Magnetic moments of Cs2Mn6O13 (C2/m)

The starting structure is that of Rb2Ti6O13 (C2/m), with Ti replaced by Mn, and Rb replaced by Cs.

Method
VASP relaxed the atoms and the lattice in PBE+U, with PBE PAW potentials (O, Mn_pv, Cs_sv), a 520 eV cutoff, Gaussian smearing of 0.05 eV, U = 3.9 eV on Mn d and 6×6×3 k-points along the computed cell's own vectors. r2SCAN was run once at that geometry, with no U, from the same starting spins. The spins are collinear and spin–orbit coupling is left out, so no moment has an orbital part. An atom's moment is the part within a sphere round it, so the atoms' moments needn't add up to the cell's. In a test, such moments on V to Ni lay typically 0.2 to 0.4 μB from measured ordered moments. In a test, a search of spin orders like the one below ended with antiparallel spins for three in four known antiferromagnets, and with parallel ones for seven in eight ferromagnets.

Computing times, on virtual CPUs of a shared Intel Xeon server
Method | k-points | Work | Runs | Total CPU time
PBE+U (VASP) | 6×6×3 | 1 cell of 21 atoms, relaxed | 7 | 6.7 h
r2SCAN (VASP) | 6×6×3 | 1 cell of 21 atoms, fixed geometry | 1 | 1.9 h
A total includes any relaxation, mostly from another method's geometry, and further runs for band edges, spin states, other properties or references, whose cells and meshes can differ.

In a metal, r2SCAN tends to overstate moments. The PBE+U formation energy is against the pure elements, each relaxed by the same method but with no U on Mn. It includes the fitted corrections of Wang et al. (2021) that the Materials Project uses: −0.687 eV for each O and −1.668 eV for each Mn. In a test on known compounds, such values lay typically 0.05 eV per atom from measured enthalpies, and over 0.18 in one case of ten. It doesn't show whether the crystal is stable against other compounds.

Results
Net spin moment of the 21-atom cell: PBE+U gives 18.00 μB, r2SCAN gives 18.00 μB
Formation energy: PBE+U gives −1.745 eV/atom
Volume: PBE+U gives 13.30 Å³ per atom

In PBE+U the state given has parallel spins, and no gap or one of under 0.1 eV. Its spins started with sizes of 5 μB on Mn. The crystal was first relaxed from a start with parallel spins, and two other patterns of signs were then tried at that geometry. The first state is the one given. The nearest other had antiparallel spins that cancel, and lay 51 meV per atom of Mn above it. An order that wasn't tried may lie lower. The relaxation kept the symmetry of the atoms and their starting spins. Any distortions of under 0.02 Å were then averaged out.

Structure
The crystal is monoclinic, C2/m (No. 12), with a = 16.181 Å, b = 3.966 Å, c = 8.881 Å, β = 101.4°. These and the sites are of the conventional cell, and the computed one has 21 atoms.

Element | Site | Position | Spin moment in PBE+U (μB) | Spin moment in r2SCAN (μB)
O | 2a | 0, 0, 0 | −0.19 | 0.02
O | 4i | 0.2370, 0, 0.2346 | −0.21 | −0.12
O | 4i | 0.0881, 0, 0.2841 | −0.15 | 0.01
O | 4i | 0.2940, 0, 0.5810 | −0.16 | −0.07
O | 4i | 0.1427, 0, 0.6030 | −0.12 | 0.02
O | 4i | 0.6488, 0, 0.1000 | −0.26 | −0.08
O | 4i | 0.8359, 0, 0.0975 | −0.22 | 0.04
Mn | 4i | 0.1201, 0, 0.0888 | 3.52 | 3.12
Mn | 4i | 0.1840, 0, 0.4272 | 3.24 | 2.89
Mn | 4i | 0.7614, 0, 0.2278 | 3.41 | 2.97
Cs | 4i | 0.4598, 0, 0.2688 | −0.01 | 0.00